Relaxed structures: In2GeSiO7

In In2GeSiO7, every In atom was replaced by Al, Sc or Ga. Each began in the structure of In2GeSiO7, and the atoms and the lattice relaxed within its symmetry.

Sc2GeSiO7 (Cm), held on the lattice of In2GeSiO7, relaxed in PBEsol (Quantum ESPRESSO):
{"group": "Cm", "cell": {"a": 6.579, "b": 8.747, "c": 4.843, "beta": 101.96}, "sites": [["Ge", "2a", 0.2361, 0, 0.4036], ["O", "2a", 0.0917, 0.5, 0.295], ["O", "2a", 0.3985, 0, 0.7441], ["O", "2a", 0.4886, 0.5, 0.4837], ["O", "4b", 0.2392, 0.1677, 0.2009], ["O", "4b", 0.2671, 0.3447, 0.7895], ["Sc", "4b", 0.5, 0.1901, 0.9993], ["Si", "2a", 0.2724, 0.5, 0.594]]}
